Relaxed structures: CaAuCu4

One point defect at a time was put into CaAuCu4: Au vacancy; Ca-on-Au antisite. The perfect cell has 24 atoms. Its lattice was held, and the atoms relaxed.

A neutral Au vacancy in CaAuCu4 (F-43m), 24-atom cell, relaxed in r2SCAN (VASP):
{"group": "P-43m", "cell": {"a": 7.094}, "sites": [["Au", "3d", 0, 0, 0.5], ["Ca", "4e", 0.2591, 0.2591, 0.7409], ["Cu", "4e", 0.1243, 0.1243, 0.1243], ["Cu", "12i", 0.12, 0.3706, 0.3706]]}

A neutral Au vacancy in CaAuCu4 (F-43m), 24-atom cell, relaxed in PBEsol (VASP):
{"group": "P-43m", "cell": {"a": 7.041}, "sites": [["Au", "3d", 0, 0, 0.5], ["Ca", "4e", 0.259, 0.259, 0.741], ["Cu", "4e", 0.1243, 0.1243, 0.1243], ["Cu", "12i", 0.1196, 0.3704, 0.3704]]}

A neutral Ca-on-Au antisite in CaAuCu4 (F-43m), 24-atom cell, relaxed in r2SCAN (VASP):
{"group": "P-43m", "cell": {"a": 7.094}, "sites": [["Au", "3d", 0, 0, 0.5], ["Ca", "1b", 0.5, 0.5, 0.5], ["Ca", "4e", 0.2411, 0.2411, 0.7589], ["Cu", "4e", 0.1257, 0.1257, 0.1257], ["Cu", "12i", 0.1233, 0.3731, 0.3731]]}

A neutral Ca-on-Au antisite in CaAuCu4 (F-43m), 24-atom cell, relaxed in PBEsol (VASP):
{"group": "P-43m", "cell": {"a": 7.041}, "sites": [["Au", "3d", 0, 0, 0.5], ["Ca", "1b", 0.5, 0.5, 0.5], ["Ca", "4e", 0.2415, 0.2415, 0.7585], ["Cu", "4e", 0.1255, 0.1255, 0.1255], ["Cu", "12i", 0.1229, 0.3729, 0.3729]]}
